Relaxed structures: Ni2GeSi

In Ni2GeSi, every Ni atom was replaced by Ti, Co or Pt. Each began in the structure of Ni2GeSi, and the atoms and the lattice relaxed within its symmetry.

Ni2GeSi (P4/mmm), unstable to distortion according to a learned potential, relaxed in PBE (GPAW):
{"group": "P4/mmm", "cell": {"a": 2.793, "c": 6.512}, "sites": [["Ge", "1d", 0.5, 0.5, 0.5], ["Ni", "2g", 0, 0, 0.2058], ["Si", "1c", 0.5, 0.5, 0]]}

Ni2GeSi (P4/mmm), unstable to distortion according to a learned potential, relaxed in LDA (VASP) (doubtful: it relaxed to a cell whose proportions differ from the given one's by over 8%):
{"group": "P4/mmm", "cell": {"a": 2.808, "c": 5.936}, "sites": [["Ge", "1d", 0.5, 0.5, 0.5], ["Ni", "2g", 0, 0, 0.2161], ["Si", "1c", 0.5, 0.5, 0]]}

Ti2GeSi (P4/mmm), unstable to distortion according to a learned potential, relaxed in LDA (VASP):
{"group": "P4/mmm", "cell": {"a": 2.76, "c": 7.525}, "sites": [["Ge", "1d", 0.5, 0.5, 0.5], ["Si", "1c", 0.5, 0.5, 0], ["Ti", "2g", 0, 0, 0.2419]]}

Co2GeSi (P4/mmm), spin-polarized, unstable to distortion according to a learned potential, relaxed in PBE (GPAW):
{"group": "P4/mmm", "cell": {"a": 2.775, "c": 6.109}, "sites": [["Co", "2g", 0, 0, 0.2231], ["Ge", "1d", 0.5, 0.5, 0.5], ["Si", "1c", 0.5, 0.5, 0]]}

Co2GeSi (P4/mmm), spin-polarized, unstable to distortion according to a learned potential, relaxed in LDA (VASP):
{"group": "P4/mmm", "cell": {"a": 2.708, "c": 5.994}, "sites": [["Co", "2g", 0, 0, 0.2249], ["Ge", "1d", 0.5, 0.5, 0.5], ["Si", "1c", 0.5, 0.5, 0]]}

Pt2GeSi (P4/mmm), unstable to distortion according to a learned potential, relaxed in PBE (GPAW) (doubtful):
{"group": "P4/mmm", "cell": {"a": 3.016, "c": 6.966}, "sites": [["Ge", "1d", 0.5, 0.5, 0.5], ["Pt", "2g", 0, 0, 0.2052], ["Si", "1c", 0.5, 0.5, 0]]}

Pt2GeSi (P4/mmm), unstable to distortion according to a learned potential, relaxed in LDA (VASP):
{"group": "P4/mmm", "cell": {"a": 2.943, "c": 6.935}, "sites": [["Ge", "1d", 0.5, 0.5, 0.5], ["Pt", "2g", 0, 0, 0.2063], ["Si", "1c", 0.5, 0.5, 0]]}

Pt2GeSi (P4/mmm), held on the lattice of Ni2GeSi, relaxed in PBE (GPAW):
{"group": "P4/mmm", "cell": {"a": 2.792, "c": 6.517}, "sites": [["Ge", "1d", 0.5, 0.5, 0.5], ["Pt", "2g", 0, 0, 0.2287], ["Si", "1c", 0.5, 0.5, 0]]}

Pt2GeSi (P4/mmm), held on the lattice of Ni2GeSi, relaxed in LDA (VASP) (doubtful: it relaxed to a cell whose proportions differ from the given one's by over 8%):
{"group": "P4/mmm", "cell": {"a": 2.808, "c": 5.936}, "sites": [["Ge", "1d", 0.5, 0.5, 0.5], ["Pt", "2g", 0, 0, 0.2316], ["Si", "1c", 0.5, 0.5, 0]]}
